Computed properties of Pd4AgCuAl2 (R-3m)

Pd4AgCuAl2 was derived from Au4AgCuAl2 (R-3m) by replacing Au by Pd.

Method
PBEsol: plane-wave DFT (VASP), gave the structure
PET-OMat-S: machine-learned potential, relaxed for itself

Computing times, on virtual CPUs of a shared Intel Xeon server
Method | k-points | One run
PBEsol (VASP) | 11×11×11 | 2.5 min on 2 CPUs
r2SCAN (VASP) | 11×11×11 | 8.7 min on 6 CPUs
PET-OMat-S | n/a | under 1 s on 1 CPU
One run is the wall time to compute the 8-atom cell from scratch, at fixed geometry with those k-points, plus any analysis of its bands, orbitals and charges, which differs between methods.

A machine-learned potential finds that this structure, once disturbed, distorts and gains at least 10 meV per atom. The density of states is a broadened average over interpolated bands, and can be 20% or more from the value at the Fermi level itself.

Structure
The crystal is trigonal (R-3m). Its primitive cell in extended XYZ format, in Å:
8
Lattice="-2.1455 -3.716 0 -2.1455 3.716 0 2.1455 1.2387 -7.0888" pbc="T T T"
Al 0 0 -5.32
Al -2.145 1.239 -1.769
Cu 0 0 0
Ag 0 2.477 -3.544
Pd 0 0 -2.531
Pd -2.145 1.239 -4.557
Pd -2.145 -1.239 -0.812
Pd 0 2.477 -6.276

Properties
Property | PBEsol | PET-OMat-S
Formation energy (eV/atom) | −0.575 | −0.569
Volume per atom (Å³) | 14.13 | 14.74
Density of states at E_F (states/eV per atom) | 0.40 | n/a

It has no band gap in PBEsol.

Stability
At 0 K, PET-OMat-S finds almost no stiffness against one strain.